Relaxed structures: NbNi3

A uniaxial stress strained NbNi3 along [010]. Positive strain is tensile. The atoms and the rest of the lattice relaxed, so that the only stress is the imposed one.

NbNi3 (Pmmn), -2% uniaxial strain along [010], relaxed in r2SCAN:
{"group": "Pmmn", "origin": 2, "cell": {"a": 4.233, "b": 4.964, "c": 4.544}, "sites": [["Nb", "2a", 0.25, 0.25, 0.1484], ["Ni", "2b", 0.25, 0.75, 0.1833], ["Ni", "4e", 0.25, 0.0007, 0.657]]}

NbNi3 (Pmmn), -2% uniaxial strain along [010], relaxed in PBEsol:
{"group": "Pmmn", "origin": 2, "cell": {"a": 4.213, "b": 4.947, "c": 4.527}, "sites": [["Nb", "2a", 0.25, 0.25, 0.1492], ["Ni", "2b", 0.25, 0.75, 0.1827], ["Ni", "4e", 0.25, 0.0006, 0.6576]]}

NbNi3 (Pmmn), -2% uniaxial strain along [010], relaxed in r2SCAN+rVV10:
{"group": "Pmmn", "origin": 2, "cell": {"a": 4.218, "b": 4.948, "c": 4.531}, "sites": [["Nb", "2a", 0.25, 0.25, 0.1485], ["Ni", "2b", 0.25, 0.75, 0.1835], ["Ni", "4e", 0.25, 0.0007, 0.6567]]}

NbNi3 (Pmmn), -1% uniaxial strain along [010], relaxed in r2SCAN:
{"group": "Pmmn", "origin": 2, "cell": {"a": 4.224, "b": 5.014, "c": 4.527}, "sites": [["Nb", "2a", 0.25, 0.25, 0.1496], ["Ni", "2b", 0.25, 0.75, 0.1834], ["Ni", "4e", 0.25, 0.0008, 0.6578]]}

NbNi3 (Pmmn), -1% uniaxial strain along [010], relaxed in PBEsol:
{"group": "Pmmn", "origin": 2, "cell": {"a": 4.204, "b": 4.997, "c": 4.511}, "sites": [["Nb", "2a", 0.25, 0.25, 0.1505], ["Ni", "2b", 0.25, 0.75, 0.1828], ["Ni", "4e", 0.25, 0.0007, 0.6584]]}

NbNi3 (Pmmn), -1% uniaxial strain along [010], relaxed in r2SCAN+rVV10:
{"group": "Pmmn", "origin": 2, "cell": {"a": 4.21, "b": 4.999, "c": 4.515}, "sites": [["Nb", "2a", 0.25, 0.25, 0.1497], ["Ni", "2b", 0.25, 0.75, 0.1837], ["Ni", "4e", 0.25, 0.0009, 0.6575]]}

NbNi3 (Pmmn), +1% uniaxial strain along [010], relaxed in r2SCAN:
{"group": "Pmmn", "origin": 2, "cell": {"a": 4.206, "b": 5.115, "c": 4.496}, "sites": [["Nb", "2a", 0.25, 0.25, 0.1521], ["Ni", "2b", 0.25, 0.75, 0.1839], ["Ni", "4e", 0.25, 0.0012, 0.6595]]}

NbNi3 (Pmmn), +1% uniaxial strain along [010], relaxed in PBEsol:
{"group": "Pmmn", "origin": 2, "cell": {"a": 4.187, "b": 5.098, "c": 4.479}, "sites": [["Nb", "2a", 0.25, 0.25, 0.1529], ["Ni", "2b", 0.25, 0.75, 0.1833], ["Ni", "4e", 0.25, 0.0011, 0.6601]]}

NbNi3 (Pmmn), +1% uniaxial strain along [010], relaxed in r2SCAN+rVV10:
{"group": "Pmmn", "origin": 2, "cell": {"a": 4.192, "b": 5.1, "c": 4.483}, "sites": [["Nb", "2a", 0.25, 0.25, 0.1521], ["Ni", "2b", 0.25, 0.75, 0.1842], ["Ni", "4e", 0.25, 0.0013, 0.6593]]}

NbNi3 (Pmmn), +2% uniaxial strain along [010], relaxed in r2SCAN:
{"group": "Pmmn", "origin": 2, "cell": {"a": 4.197, "b": 5.166, "c": 4.48}, "sites": [["Nb", "2a", 0.25, 0.25, 0.1533], ["Ni", "2b", 0.25, 0.75, 0.1843], ["Ni", "4e", 0.25, 0.0015, 0.6603]]}

NbNi3 (Pmmn), +2% uniaxial strain along [010], relaxed in PBEsol:
{"group": "Pmmn", "origin": 2, "cell": {"a": 4.178, "b": 5.149, "c": 4.464}, "sites": [["Nb", "2a", 0.25, 0.25, 0.1541], ["Ni", "2b", 0.25, 0.75, 0.1837], ["Ni", "4e", 0.25, 0.0013, 0.6609]]}

NbNi3 (Pmmn), +2% uniaxial strain along [010], relaxed in r2SCAN+rVV10:
{"group": "Pmmn", "origin": 2, "cell": {"a": 4.183, "b": 5.15, "c": 4.467}, "sites": [["Nb", "2a", 0.25, 0.25, 0.1534], ["Ni", "2b", 0.25, 0.75, 0.1846], ["Ni", "4e", 0.25, 0.0015, 0.6602]]}

NbNi3 (Pmmn), +2% uniaxial strain along [010], relaxed in HSE06:
{"group": "Pmmn", "origin": 2, "cell": {"a": 4.211, "b": 5.123, "c": 4.468}, "sites": [["Nb", "2a", 0.25, 0.25, 0.1521], ["Ni", "2b", 0.25, 0.75, 0.177], ["Ni", "4e", 0.25, 0.0005, 0.6602]]}

NbNi3 (Pmmn), +2% uniaxial strain along [010], other dimensions held, relaxed in r2SCAN:
{"group": "Pmmn", "origin": 2, "cell": {"a": 4.215, "b": 5.166, "c": 4.511}, "sites": [["Nb", "2a", 0.25, 0.25, 0.1524], ["Ni", "2b", 0.25, 0.75, 0.1839], ["Ni", "4e", 0.25, 0.0015, 0.6599]]}

NbNi3 (Pmmn), +2% uniaxial strain along [010], other dimensions held, relaxed in PBEsol:
{"group": "Pmmn", "origin": 2, "cell": {"a": 4.196, "b": 5.149, "c": 4.495}, "sites": [["Nb", "2a", 0.25, 0.25, 0.1532], ["Ni", "2b", 0.25, 0.75, 0.1834], ["Ni", "4e", 0.25, 0.0013, 0.6605]]}

NbNi3 (Pmmn), +2% uniaxial strain along [010], other dimensions held, relaxed in r2SCAN+rVV10:
{"group": "Pmmn", "origin": 2, "cell": {"a": 4.201, "b": 5.15, "c": 4.499}, "sites": [["Nb", "2a", 0.25, 0.25, 0.1525], ["Ni", "2b", 0.25, 0.75, 0.1843], ["Ni", "4e", 0.25, 0.0016, 0.6597]]}
